Relaxed structures: Se

The crystal structure of Se at 8 GPa was changed from R-3m to P2/c or P41212. The composition was held, and the atoms and the lattice relaxed at 8 GPa within each structure's symmetry.

Se (R-3m), at 8 GPa, relaxed in rVV10 (Quantum ESPRESSO):
{"group": "R-3m", "cell": {"a": 3.255, "c": 14.541}, "sites": [["Se", "6c", 0, 0, 0.076]]}

Se (R-3m), at 8 GPa, relaxed in LDA (VASP):
{"group": "R-3m", "cell": {"a": 3.132, "c": 13.957}, "sites": [["Se", "6c", 0, 0, 0.079]]}

Se (R-3m), at 8 GPa, relaxed in SCAN+rVV10 (VASP):
{"group": "R-3m", "cell": {"a": 3.207, "c": 14.44}, "sites": [["Se", "6c", 0, 0, 0.0749]]}

Se (R-3m), at 8 GPa, relaxed in r2SCAN+D3(BJ) (GPAW):
{"group": "R-3m", "cell": {"a": 3.201, "c": 14.414}, "sites": [["Se", "6c", 0, 0, 0.0748]]}

Se (C2/m), at 8 GPa, relaxed in rVV10 (Quantum ESPRESSO) (doubtful: the k-mesh, or the interpolation on it, may be too coarse):
{"group": "C2/m", "cell": {"a": 2.859, "b": 6.046, "c": 5.276, "beta": 104.28}, "sites": [["Se", "4i", 0.1024, 0, 0.7234]]}

Se (C2/m), at 8 GPa, relaxed in LDA (VASP) (doubtful: the k-mesh, or the interpolation on it, may be too coarse):
{"group": "C2/m", "cell": {"a": 2.767, "b": 5.843, "c": 5.113, "beta": 104.38}, "sites": [["Se", "4i", 0.1046, 0, 0.727]]}

Se (C2/m), at 8 GPa, relaxed in r2SCAN+D3(BJ) (GPAW) (doubtful: the k-mesh, or the interpolation on it, may be too coarse):
{"group": "C2/m", "cell": {"a": 2.775, "b": 6.01, "c": 5.223, "beta": 104.51}, "sites": [["Se", "4i", 0.1037, 0, 0.7204]]}

Se (C2/m), at 8 GPa, relaxed in HSE06+D3(BJ) (VASP):
{"group": "C2/m", "cell": {"a": 2.614, "b": 6.03, "c": 5.103, "beta": 102.48}, "sites": [["Se", "4i", 0.0959, 0, 0.7306]]}
